Relaxed structures: TaCo8

In TaCo8, the spins of the Co atoms were started parallel, alternating in sign from one plane of Co to the next, or absent. The atoms, the lattice and the sizes of the moments relaxed in each state.

TaCo8 (I4/mmm), spins ferromagnetic, relaxed in PBEsol:
{"group": "I4/mmm", "cell": {"a": 7.507, "c": 3.518}, "sites": [["Co", "8h", 0.1746, 0.1746, 0.5], ["Co", "8i", 0, 0.3409, 0], ["Ta", "2a", 0, 0, 0]]}

TaCo8 (I4/mmm), no spin, relaxed in PBEsol:
{"group": "I4/mmm", "cell": {"a": 7.445, "c": 3.475}, "sites": [["Co", "8h", 0.1733, 0.1733, 0.5], ["Co", "8i", 0, 0.3391, 0], ["Ta", "2a", 0, 0, 0]]}
